Relaxed structures: In4Al2P3Sb3

One point defect at a time was put into In4Al2P3Sb3: P vacancy (site 2 of 3); Sb vacancy (next to 3 Al and 1 In). The perfect cell has 36 atoms. Its lattice was held, and the atoms relaxed.

In4Al2P3Sb3 (P3m1), relaxed in PBEsol (VASP):
{"group": "P3m1", "cell": {"a": 4.299, "c": 21.085}, "sites": [["Al", "1a", 0, 0, 0.508], ["Al", "1c", "2/3", "1/3", 0.6783], ["In", "1a", 0, 0, 0.9844], ["In", "1b", "1/3", "2/3", 0.3305], ["In", "1b", "1/3", "2/3", 0.8268], ["In", "1c", "2/3", "1/3", 0.1736], ["P", "1b", "1/3", "2/3", 0.948], ["P", "1c", "2/3", "1/3", 0.2935], ["P", "1c", "2/3", "1/3", 0.7902], ["Sb", "1a", 0, 0, 0.1181], ["Sb", "1a", 0, 0, 0.6343], ["Sb", "1b", "1/3", "2/3", 0.4644]]}

A neutral P vacancy (site 2 of 3) in In4Al2P3Sb3 (P3m1), 36-atom cell, relaxed in PBEsol (VASP):
{"group": "P31m", "cell": {"a": 7.446, "c": 21.085}, "sites": [["Al", "1a", 0, 0, 0.2898], ["Al", "2b", "1/3", "2/3", 0.3211], ["Al", "3c", 0, 0.6741, 0.4864], ["In", "1a", 0, 0, 0.8274], ["In", "2b", "1/3", "2/3", 0.8271], ["In", "3c", 0, 0.3107, 0.184], ["In", "3c", 0, 0.3342, 0.667], ["In", "3c", 0, 0.6651, 0.0225], ["P", "1a", 0, 0, 0.706], ["P", "2b", "1/3", "2/3", 0.21], ["P", "2b", "1/3", "2/3", 0.7064], ["P", "3c", 0, 0.3285, 0.0599], ["Sb", "3c", 0, 0.3382, 0.5318], ["Sb", "3c", 0, 0.6658, 0.8857], ["Sb", "3c", 0, 0.6837, 0.3587]]}

A neutral Sb vacancy (next to 3 Al and 1 In) in In4Al2P3Sb3 (P3m1), 36-atom cell, spin-polarized, relaxed in PBEsol (VASP):
{"group": "P31m", "cell": {"a": 7.446, "c": 21.085}, "sites": [["Al", "3c", 0, 0.2753, 0.5013], ["Al", "3c", 0, 0.6667, 0.3269], ["In", "1a", 0, 0, 0.1763], ["In", "1a", 0, 0, 0.6543], ["In", "2b", "1/3", "2/3", 0.1752], ["In", "2b", "1/3", "2/3", 0.6631], ["In", "3c", 0, 0.3334, 0.0152], ["In", "3c", 0, 0.6723, 0.8203], ["P", "1a", 0, 0, 0.053], ["P", "2b", "1/3", "2/3", 0.0525], ["P", "3c", 0, 0.6647, 0.2137], ["P", "3c", 0, 0.6693, 0.6999], ["Sb", "2b", "1/3", "2/3", 0.5302], ["Sb", "3c", 0, 0.329, 0.3731], ["Sb", "3c", 0, 0.3368, 0.8792]]}
